Computed properties of Ti6AlPb (P-6m2)

Ti6AlPb was built from Ti3Al (P63/mmc) by making a 1 + 1 superlattice of Al and Hf (0001) planes, then replacing Hf by Pb.

We optimised the atoms and lattice with plane-wave r2SCAN in VASP, keeping the symmetry. We then ran the hybrid HSE06 (VASP) on the result. For comparison we relaxed it with PBEsol (VASP) and the machine-learned potential PET-OMAD-S.

Computing times, on virtual CPUs of a shared Intel Xeon server
Method | k-points | One run
r2SCAN (VASP) | 8×7×7 | not given
r2SCAN (GPAW) | 8×7×7 | 3 min on 6 CPUs
PBEsol (VASP) | 8×7×7 | not given
SCAN (VASP) | 8×7×7 | not given
MS-PBEl (VASP) | 8×7×7 | not given
HSE06 (VASP) | 8×6×6 | not given
PET-OMAD-S | n/a | under 1 s on 1 CPU
One run is the wall time to compute the 8-atom cell from scratch, at fixed geometry with those k-points, plus any analysis of its bands, orbitals and charges, which differs between methods. HSE06 (VASP) takes its exact exchange from every second k-point along each axis.

HSE06 tends to make a metal's bands too wide and its moments too large, so a GGA is often nearer to measurement. The density of states is a broadened average over interpolated bands, and can be 20% or more from the value at the Fermi level itself. A review of the runs doubts the density of states, as the average over energy may be far from the value at the Fermi level itself, and can even change the other way.

The crystal is hexagonal (P-6m2). Its primitive cell in POSCAR format:
Ti6AlPb
1.0
0 0 -4.7289
2.9287 -5.0727 0
-2.9287 -5.0727 0
Pb Al Ti
1 1 6
Direct
0.75 0.3333 0.3333
0.25 0.6667 0.6667
0.75 0.8312 0.3376
0.25 0.1642 0.6717
0.25 0.1642 0.1642
0.75 0.8312 0.8312
0.75 0.3376 0.8312
0.25 0.6717 0.1642

Property | r2SCAN | HSE06 | PBEsol | PET-OMAD-S
Formation energy (eV/atom) | −0.196 | n/a | −0.183 | −0.186
Volume per atom (Å³) | 17.56 | n/a | 17.05 | 17.09
Density of states at E_F (states/eV per atom) | 0.81 | 0.53 | 0.90 | n/a

It has no band gap in r2SCAN, and the states at the Fermi level are mainly Ti d. It has none in HSE06 either.

At 0 K, PET-OMAD-S finds it unstable against strain.